Relaxed structures: Sn2GeSi5

In Sn2GeSi5, every Ge atom was replaced by C or Pb. Each began in the structure of Sn2GeSi5, and the atoms and the lattice relaxed within its symmetry.

Sn2GeSi5 (P-42m), relaxed in SCAN (VASP):
{"group": "P-42m", "cell": {"a": 5.719, "c": 5.764}, "sites": [["Ge", "1a", 0, 0, 0], ["Si", "1d", 0.5, 0.5, 0], ["Si", "4n", 0.2531, 0.2531, 0.2281], ["Sn", "2f", 0, 0.5, 0.5]]}

Sn2GeSi5 (P-42m), relaxed in LDA (CP2K):
{"group": "P-42m", "cell": {"a": 5.665, "c": 5.692}, "sites": [["Ge", "1a", 0, 0, 0], ["Si", "1d", 0.5, 0.5, 0], ["Si", "4n", 0.2527, 0.2527, 0.2297], ["Sn", "2f", 0, 0.5, 0.5]]}

Sn2CSi5 (P-42m), relaxed in r2SCAN (VASP):
{"group": "P-42m", "cell": {"a": 5.386, "c": 5.577}, "sites": [["C", "1a", 0, 0, 0], ["Si", "1d", 0.5, 0.5, 0], ["Si", "4n", 0.2224, 0.2224, 0.1996], ["Sn", "2f", 0, 0.5, 0.5]]}

Sn2CSi5 (P-42m), relaxed in SCAN (VASP):
{"group": "P-42m", "cell": {"a": 5.376, "c": 5.561}, "sites": [["C", "1a", 0, 0, 0], ["Si", "1d", 0.5, 0.5, 0], ["Si", "4n", 0.2224, 0.2224, 0.1995], ["Sn", "2f", 0, 0.5, 0.5]]}

Sn2PbSi5 (P-42m), relaxed in PBEsol (VASP):
{"group": "P-42m", "cell": {"a": 5.899, "c": 5.869}, "sites": [["Pb", "1a", 0, 0, 0], ["Si", "1d", 0.5, 0.5, 0], ["Si", "4n", 0.2666, 0.2666, 0.2401], ["Sn", "2f", 0, 0.5, 0.5]]}

Sn2PbSi5 (P-42m), relaxed in SCAN (VASP):
{"group": "P-42m", "cell": {"a": 5.893, "c": 5.87}, "sites": [["Pb", "1a", 0, 0, 0], ["Si", "1d", 0.5, 0.5, 0], ["Si", "4n", 0.2662, 0.2662, 0.2396], ["Sn", "2f", 0, 0.5, 0.5]]}

Sn2PbSi5 (P-42m), relaxed in LDA (CP2K):
{"group": "P-42m", "cell": {"a": 5.813, "c": 5.8}, "sites": [["Pb", "1a", 0, 0, 0], ["Si", "1d", 0.5, 0.5, 0], ["Si", "4n", 0.2647, 0.2647, 0.2404], ["Sn", "2f", 0, 0.5, 0.5]]}

Sn2PbSi5 (P-42m), held on the lattice of Sn2GeSi5, relaxed in r2SCAN (VASP):
{"group": "P-42m", "cell": {"a": 5.734, "c": 5.783}, "sites": [["Pb", "1a", 0, 0, 0], ["Si", "1d", 0.5, 0.5, 0], ["Si", "4n", 0.2668, 0.2668, 0.2396], ["Sn", "2f", 0, 0.5, 0.5]]}

Sn2PbSi5 (P-42m), held on the lattice of Sn2GeSi5, relaxed in PBEsol (VASP):
{"group": "P-42m", "cell": {"a": 5.724, "c": 5.765}, "sites": [["Pb", "1a", 0, 0, 0], ["Si", "1d", 0.5, 0.5, 0], ["Si", "4n", 0.267, 0.267, 0.2398], ["Sn", "2f", 0, 0.5, 0.5]]}

Sn2PbSi5 (P-42m), held on the lattice of Sn2GeSi5, relaxed in SCAN (VASP):
{"group": "P-42m", "cell": {"a": 5.721, "c": 5.761}, "sites": [["Pb", "1a", 0, 0, 0], ["Si", "1d", 0.5, 0.5, 0], ["Si", "4n", 0.2665, 0.2665, 0.2393], ["Sn", "2f", 0, 0.5, 0.5]]}
